Relaxed structures: PbZnSe2

In PbZnSe2, one Pb atom in 8 was replaced by Ga, Ag or Bi. All runs used one cell of 32 atoms, in which the atoms and the lattice relaxed.

PbZnSe2 (P63mc), relaxed in r2SCAN+rVV10 (VASP):
{"group": "P6_3mc", "cell": {"a": 4.04, "c": 15.263}, "sites": [["Pb", "2b", "1/3", "2/3", 0.1741], ["Se", "2b", "1/3", "2/3", 0.5686], ["Se", "2b", "1/3", "2/3", 0.8519], ["Zn", "2b", "1/3", "2/3", 0.4054]]}

PbZnSe2 (P63mc), relaxed in rev-vdW-DF2 (VASP):
{"group": "P6_3mc", "cell": {"a": 4.07, "c": 15.331}, "sites": [["Pb", "2b", "1/3", "2/3", 0.8252], ["Se", "2b", "1/3", "2/3", 0.1496], ["Se", "2b", "1/3", "2/3", 0.4308], ["Zn", "2b", "1/3", "2/3", 0.5944]]}

PbZnSe2 (P63mc), relaxed in BEEF-vdW (VASP):
{"group": "P6_3mc", "cell": {"a": 4.146, "c": 15.676}, "sites": [["Pb", "2b", "1/3", "2/3", 0.1718], ["Se", "2b", "1/3", "2/3", 0.5696], ["Se", "2b", "1/3", "2/3", 0.8532], ["Zn", "2b", "1/3", "2/3", 0.4053]]}

Ga substituting for Pb in PbZnSe2 (P63mc), 1 in 8, spin-polarized, relaxed in r2SCAN+rVV10 (VASP):
{"group": "P3m1", "cell": {"a": 8.043, "c": 15.235}, "sites": [["Ga", "1a", 0, 0, 0.6356], ["Pb", "1b", "1/3", "2/3", 0.1786], ["Pb", "3d", 0.001, 0.5005, 0.6805], ["Pb", "3d", 0.3292, 0.1646, 0.1734], ["Se", "1a", 0, 0, 0.0643], ["Se", "1a", 0, 0, 0.3523], ["Se", "1b", "1/3", "2/3", 0.5732], ["Se", "1b", "1/3", "2/3", 0.8523], ["Se", "3d", 0.0012, 0.5006, 0.3536], ["Se", "3d", 0.0024, 0.5012, 0.07], ["Se", "3d", 0.3268, 0.1634, 0.5704], ["Se", "3d", 0.3363, 0.1682, 0.8506], ["Zn", "1a", 0, 0, 0.8963], ["Zn", "1b", "1/3", "2/3", 0.4099], ["Zn", "3d", 0.3331, 0.1665, 0.4064], ["Zn", "3d", 0.5013, 0.0026, 0.9077]]}

Ga substituting for Pb in PbZnSe2 (P63mc), 1 in 8, spin-polarized, relaxed in rev-vdW-DF2 (VASP):
{"group": "P3m1", "cell": {"a": 8.106, "c": 15.302}, "sites": [["Ga", "1a", 0, 0, 0.641], ["Pb", "1b", "1/3", "2/3", 0.1792], ["Pb", "3d", 0.0009, 0.5005, 0.6805], ["Pb", "3d", 0.329, 0.1645, 0.1741], ["Se", "1a", 0, 0, 0.0646], ["Se", "1a", 0, 0, 0.351], ["Se", "1b", "1/3", "2/3", 0.5733], ["Se", "1b", "1/3", "2/3", 0.8509], ["Se", "3d", 0.0011, 0.5006, 0.3522], ["Se", "3d", 0.0024, 0.5012, 0.0704], ["Se", "3d", 0.3272, 0.1636, 0.5712], ["Se", "3d", 0.3364, 0.1682, 0.8489], ["Zn", "1a", 0, 0, 0.8958], ["Zn", "1b", "1/3", "2/3", 0.4098], ["Zn", "3d", 0.333, 0.1665, 0.4069], ["Zn", "3d", 0.5012, 0.0024, 0.9074]]}

Ga substituting for Pb in PbZnSe2 (P63mc), 1 in 8, spin-polarized, relaxed in BEEF-vdW (VASP):
{"group": "P3m1", "cell": {"a": 8.256, "c": 15.657}, "sites": [["Ga", "1a", 0, 0, 0.6355], ["Pb", "1b", "1/3", "2/3", 0.1758], ["Pb", "3d", 0.0007, 0.5003, 0.6778], ["Pb", "3d", 0.3296, 0.1648, 0.1713], ["Se", "1a", 0, 0, 0.066], ["Se", "1a", 0, 0, 0.3537], ["Se", "1b", "1/3", "2/3", 0.5745], ["Se", "1b", "1/3", "2/3", 0.8534], ["Se", "3d", 0.0016, 0.5008, 0.3551], ["Se", "3d", 0.0022, 0.5011, 0.0708], ["Se", "3d", 0.328, 0.164, 0.5711], ["Se", "3d", 0.3366, 0.1683, 0.8521], ["Zn", "1a", 0, 0, 0.8957], ["Zn", "1b", "1/3", "2/3", 0.4103], ["Zn", "3d", 0.3335, 0.1667, 0.4061], ["Zn", "3d", 0.501, 0.002, 0.9073]]}

Ag substituting for Pb in PbZnSe2 (P63mc), 1 in 8, relaxed in r2SCAN+rVV10 (VASP):
{"group": "P3m1", "cell": {"a": 8.065, "c": 15.223}, "sites": [["Ag", "1a", 0, 0, 0.6026], ["Pb", "1b", "1/3", "2/3", 0.1788], ["Pb", "3d", 0.006, 0.503, 0.6789], ["Pb", "3d", 0.3273, 0.1636, 0.1756], ["Se", "1a", 0, 0, 0.0648], ["Se", "1a", 0, 0, 0.3604], ["Se", "1b", "1/3", "2/3", 0.5677], ["Se", "1b", "1/3", "2/3", 0.8604], ["Se", "3d", 0.0001, 0.5, 0.3512], ["Se", "3d", 0.337, 0.1685, 0.8526], ["Se", "3d", 0.3538, 0.1769, 0.5717], ["Se", "3d", 0.5003, 0.0005, 0.0724], ["Zn", "1a", 0, 0, 0.8961], ["Zn", "1b", "1/3", "2/3", 0.4059], ["Zn", "3d", 0.339, 0.1695, 0.4098], ["Zn", "3d", 0.502, 0.004, 0.9088]]}

Ag substituting for Pb in PbZnSe2 (P63mc), 1 in 8, relaxed in rev-vdW-DF2 (VASP):
{"group": "P3m1", "cell": {"a": 8.119, "c": 15.313}, "sites": [["Ag", "1a", 0, 0, 0.6023], ["Pb", "1b", "1/3", "2/3", 0.18], ["Pb", "3d", 0.0064, 0.5032, 0.6806], ["Pb", "3d", 0.3267, 0.1633, 0.1759], ["Se", "1a", 0, 0, 0.0645], ["Se", "1a", 0, 0, 0.3589], ["Se", "1b", "1/3", "2/3", 0.569], ["Se", "1b", "1/3", "2/3", 0.8584], ["Se", "3d", 0.0002, 0.5001, 0.0728], ["Se", "3d", 0.0004, 0.5002, 0.35], ["Se", "3d", 0.3378, 0.1689, 0.8509], ["Se", "3d", 0.3541, 0.177, 0.5722], ["Zn", "1a", 0, 0, 0.8948], ["Zn", "1b", "1/3", "2/3", 0.4068], ["Zn", "3d", 0.339, 0.1695, 0.41], ["Zn", "3d", 0.5019, 0.0037, 0.9093]]}

Ag substituting for Pb in PbZnSe2 (P63mc), 1 in 8, relaxed in BEEF-vdW (VASP):
{"group": "P3m1", "cell": {"a": 8.275, "c": 15.67}, "sites": [["Ag", "1a", 0, 0, 0.6034], ["Pb", "1b", "1/3", "2/3", 0.1767], ["Pb", "3d", 0.0044, 0.5022, 0.6756], ["Pb", "3d", 0.3285, 0.1643, 0.1737], ["Se", "1a", 0, 0, 0.0675], ["Se", "1a", 0, 0, 0.3605], ["Se", "1b", "1/3", "2/3", 0.5689], ["Se", "1b", "1/3", "2/3", 0.8605], ["Se", "3d", 0.0002, 0.5001, 0.0733], ["Se", "3d", 0.0003, 0.5002, 0.3527], ["Se", "3d", 0.3375, 0.1688, 0.8549], ["Se", "3d", 0.3527, 0.1764, 0.5715], ["Zn", "1a", 0, 0, 0.8951], ["Zn", "1b", "1/3", "2/3", 0.4059], ["Zn", "3d", 0.3386, 0.1693, 0.4098], ["Zn", "3d", 0.5012, 0.0024, 0.909]]}

Bi substituting for Pb in PbZnSe2 (P63mc), 1 in 8, relaxed in r2SCAN+rVV10 (VASP):
{"group": "P3m1", "cell": {"a": 8.05, "c": 15.295}, "sites": [["Bi", "1a", 0, 0, 0.6643], ["Pb", "1b", "1/3", "2/3", 0.1752], ["Pb", "3d", 0.0041, 0.502, 0.6811], ["Pb", "3d", 0.3329, 0.1665, 0.1732], ["Se", "1a", 0, 0, 0.0664], ["Se", "1a", 0, 0, 0.3509], ["Se", "1b", "1/3", "2/3", 0.5716], ["Se", "1b", "1/3", "2/3", 0.8501], ["Se", "3d", 0.0005, 0.5003, 0.0672], ["Se", "3d", 0.001, 0.5005, 0.3531], ["Se", "3d", 0.3323, 0.1662, 0.8486], ["Se", "3d", 0.334, 0.167, 0.569], ["Zn", "1a", 0, 0, 0.9048], ["Zn", "1b", "1/3", "2/3", 0.4089], ["Zn", "3d", 0.3322, 0.1661, 0.4043], ["Zn", "3d", 0.5006, 0.0012, 0.906]]}

Bi substituting for Pb in PbZnSe2 (P63mc), 1 in 8, relaxed in rev-vdW-DF2 (VASP):
{"group": "P3m1", "cell": {"a": 8.109, "c": 15.356}, "sites": [["Bi", "1a", 0, 0, 0.6659], ["Pb", "1b", "1/3", "2/3", 0.1763], ["Pb", "3d", 0.0044, 0.5022, 0.682], ["Pb", "3d", 0.3328, 0.1664, 0.1742], ["Se", "1a", 0, 0, 0.067], ["Se", "1a", 0, 0, 0.3487], ["Se", "1b", "1/3", "2/3", 0.572], ["Se", "1b", "1/3", "2/3", 0.8485], ["Se", "3d", 0.0006, 0.5003, 0.068], ["Se", "3d", 0.0011, 0.5005, 0.3513], ["Se", "3d", 0.3321, 0.1661, 0.8467], ["Se", "3d", 0.3342, 0.1671, 0.5697], ["Zn", "1a", 0, 0, 0.9049], ["Zn", "1b", "1/3", "2/3", 0.4089], ["Zn", "3d", 0.3317, 0.1658, 0.4043], ["Zn", "3d", 0.5006, 0.0012, 0.9065]]}

Bi substituting for Pb in PbZnSe2 (P63mc), 1 in 8, relaxed in BEEF-vdW (VASP):
{"group": "P3m1", "cell": {"a": 8.265, "c": 15.667}, "sites": [["Bi", "1a", 0, 0, 0.6622], ["Pb", "1b", "1/3", "2/3", 0.1734], ["Pb", "3d", 0.0045, 0.5022, 0.6802], ["Pb", "3d", 0.3323, 0.1661, 0.1708], ["Se", "1a", 0, 0, 0.0667], ["Se", "1a", 0, 0, 0.3515], ["Se", "1b", "1/3", "2/3", 0.5734], ["Se", "1b", "1/3", "2/3", 0.8504], ["Se", "3d", 0.0008, 0.5004, 0.0681], ["Se", "3d", 0.0013, 0.5007, 0.3542], ["Se", "3d", 0.3328, 0.1664, 0.8491], ["Se", "3d", 0.3331, 0.1666, 0.5707], ["Zn", "1a", 0, 0, 0.9037], ["Zn", "1b", "1/3", "2/3", 0.4095], ["Zn", "3d", 0.3321, 0.1661, 0.4039], ["Zn", "3d", 0.5006, 0.0011, 0.9059]]}
